Crystal record: Nb3TaTiMo2 (R-3m)

Nb3TaTiMo2 was built from Nb3W2Mo2 (R-3m) by replacing W by Ru, then replacing Ru by Ta, then making a 2 + 2 superlattice of Ta and Ti (0001) planes (on the ordered crystal's own axes).

Structure relaxed by r2SCAN in a DFT program. Relaxed separately: the hybrid HSE06, PBEsol and the machine-learned potential PET-OMat-S.

Computing times, on virtual CPUs of a shared AMD EPYC server
Method | k-points | One run
r2SCAN | 8×8×8 | 2.6 min on 1 CPU
PBEsol | 8×8×8 | 1.8 min on 1 CPU
r2SCAN+D3(BJ) | 8×8×8 | 1.7 min on 1 CPU
HSE06 | 8×8×8 | 96 s on 16 CPUs
HISS | 8×8×8 | 2.2 min on 16 CPUs
PET-OMat-S | n/a | under 1 s on 1 CPU
One run is the wall time to compute the 14-atom cell from scratch, at fixed geometry with those k-points, plus any analysis of its bands, orbitals and charges, which differs between methods.

HSE06 tends to make a metal's bands too wide and its moments too large, so a GGA is often nearer to measurement. The density of states is a broadened average over interpolated bands, and can be 20% or more from the value at the Fermi level itself.

The crystal is trigonal, R-3m (No. 166, hexagonal axes), with a = 4.604 Å, c = 39.030 Å. Its sites are Nb 6c (0, 0, 0.2493), 6c (0, 0, 0.1749), 6c (0, 0, 0.3232); Mo 6c (0, 0, 0.1078), 6c (0, 0, 0.3928); Ti 6c (0, 0, 0.4621); Ta 6c (0, 0, 0.0377).

Formation energy (eV/atom): r2SCAN gives −0.085, HSE06 gives −0.083, PBEsol gives −0.085, PET-OMat-S gives −0.069
Volume per atom (Å³): r2SCAN gives 17.06, HSE06 gives 16.93, PBEsol gives 16.62, PET-OMat-S gives 17.28
Bulk modulus (GPa): PET-OMat-S gives 180
Density of states within 0.4 eV of E_F (states/eV per atom): r2SCAN gives 1.02, HSE06 gives 0.79, PBEsol gives 1.07

It has no band gap in r2SCAN. It has none in HSE06 or HISS either.

At 0 K, PBEsol finds no imaginary vibration at the zone centre.